Tetragonal La2MnAlSe6 from first principles

This crystal was modelled from La2FeAlO6 (Cm; itself made from BiFeO3 by substitution) by replacing Fe by Ru, then replacing Ru by Mn, then replacing O by Se.

Method
The geometry is from PBEsol (VASP, 520 eV cutoff) under symmetry constraints. Single-point runs followed with r2SCAN (VASP).

Computing times, on virtual CPUs of a shared server
Method | k-points | One run
PBEsol (VASP) | 7×7×4 | 2.9 min on 6 CPUs
r2SCAN (VASP) | 7×7×4 | 12 min on 6 CPUs
One run is the wall time to compute the 10-atom cell from scratch, at fixed geometry with those k-points, plus any analysis of its bands, orbitals and charges, which differs between methods.

A machine-learned potential finds that this structure, once disturbed, distorts and gains at least 248 meV per atom. The density of states is a broadened average over interpolated bands, and can be 20% or more from the value at the Fermi level itself. The orbitals' densities at the program's own Fermi level add up to more than the PBEsol density of states. Two such values in three are over 10% too low, and some by half. The formation energy's elemental references include antiferromagnetic fcc Mn. The spins were started parallel, and another order may lie lower.

Structure
The crystal is tetragonal (P4/mmm). Its primitive cell in extended XYZ format, in Å:
10
Lattice="3.4372 -3.4378 0.0647 3.4372 3.4378 0.0647 -0.1816 0 9.6517" pbc="T T T"
Se 2.008 1.719 4.602
Se 2.008 -1.719 4.602
Se 0.335 0 2.13
Se 1.917 1.719 9.428
Se 1.917 -1.719 9.428
Se 0.243 0 7.009
Al 0.289 0 4.57
Mn 0.198 0 9.395
La 3.773 0 2.181
La 3.68 0 7.088

Properties
Property | Method and value
Formation energy (eV/atom) | PBEsol gives −1.071
Spin moment per atom (μB) | PBEsol gives 0.38, r2SCAN gives 0.40
Volume per atom (Å³) | PBEsol gives 22.82
Density of states at E_F (states/eV per atom) | PBEsol gives 0.17, r2SCAN gives 0.10

It has no band gap in PBEsol, and the states at the Fermi level are mainly Mn d and Se p.